Magnetic moments of Hf6Fe16Si7 (Fm-3m)

The starting structure is Materials Project mp-640158.

VASP relaxed the atoms and the lattice in PBE, with PBE PAW potentials (Si, Fe_pv, Hf_pv), a 520 eV cutoff, Gaussian smearing of 0.1 eV and 4×4×4 k-points along the computed cell's own vectors. The spins are collinear and spin–orbit coupling is left out, so no moment has an orbital part. An atom's moment is the part within a sphere round it, so the atoms' moments needn't add up to the cell's. In a test, such moments on V to Ni lay typically 0.2 to 0.4 μB from measured ordered moments. In a test, a search of spin orders like the one below ended with antiparallel spins for three in four known antiferromagnets, and with parallel ones for seven in eight ferromagnets.

Computing times, on virtual CPUs of a shared server
Method | k-points | Work | Runs | Total CPU time
PBE (VASP) | 4×4×4 | 1 cell of 29 atoms, relaxed | 4 | 5.1 h
A total includes any relaxation, mostly from another method's geometry, and further runs for band edges, spin states, other properties or references, whose cells and meshes can differ.

The PBE formation energy is against the pure elements, each relaxed by the same method, and has no fitted corrections. In a test on known compounds, such values lay typically 0.05 eV per atom from measured enthalpies, and over 0.18 in one case of ten. It doesn't show whether the crystal is stable against other compounds.

The crystal is cubic (Fm-3m). Its 29-atom cell in JSON:
{"lattice_angstrom": [[0.0, 5.6908, 5.6908], [5.6908, 0.0, 5.6908], [5.6908, 5.6908, 0.0]], "species": ["Si", "Si", "Si", "Si", "Si", "Si", "Si", "Fe", "Fe", "Fe", "Fe", "Fe", "Fe", "Fe", "Fe", "Fe", "Fe", "Fe", "Fe", "Fe", "Fe", "Fe", "Fe", "Hf", "Hf", "Hf", "Hf", "Hf", "Hf"], "fractional": [[0.0, 0.0, 0.5], [0.0, 0.5, 0.0], [0.0, 0.0, 0.0], [0.5, 0.0, 0.5], [0.0, 0.5, 0.5], [0.5, 0.0, 0.0], [0.5, 0.5, 0.0], [0.8786, 0.8786, 0.8786], [0.0267, 0.3244, 0.3244], [0.1214, 0.1214, 0.6359], [0.3244, 0.0267, 0.3244], [0.3244, 0.3244, 0.3244], [0.6756, 0.6756, 0.9733], [0.8786, 0.8786, 0.3641], [0.6756, 0.6756, 0.6756], [0.6756, 0.9733, 0.6756], [0.3244, 0.3244, 0.0267], [0.8786, 0.3641, 0.8786], [0.6359, 0.1214, 0.1214], [0.1214, 0.6359, 0.1214], [0.1214, 0.1214, 0.1214], [0.9733, 0.6756, 0.6756], [0.3641, 0.8786, 0.8786], [0.2953, 0.7047, 0.7047], [0.7047, 0.7047, 0.2953], [0.2953, 0.2953, 0.7047], [0.7047, 0.2953, 0.2953], [0.7047, 0.2953, 0.7047], [0.2953, 0.7047, 0.2953]]}

Spin moments in μB, in the same order of atoms:
PBE: −0.01 −0.01 −0.03 −0.01 −0.01 −0.01 −0.01 0.77 0.01 0.77 0.01 0.01 0.01 0.77 0.01 0.01 0.01 0.77 0.77 0.77 0.77 0.01 0.77 −0.09 −0.09 −0.09 −0.09 −0.09 −0.09

Net spin moment of the 29-atom cell: PBE gives 5.33 μB
Formation energy: PBE gives −0.561 eV/atom
Volume: PBE gives 12.71 Å³ per atom

In PBE the state given has parallel spins, and no gap or one of under 0.1 eV. Its spins started with sizes of 3 μB on Fe. The crystal was first relaxed from a start with parallel spins, and two other patterns of signs were then tried at that geometry. The first state is the one given. The nearest other had no atom with a moment of 0.1 μB or more, with a net moment of 0.00 μB for this cell, and lay 6 meV per atom of Fe above it. So small a difference leaves the true order open. The relaxation kept the symmetry of the atoms and their starting spins. Any distortions of under 0.02 Å were then averaged out.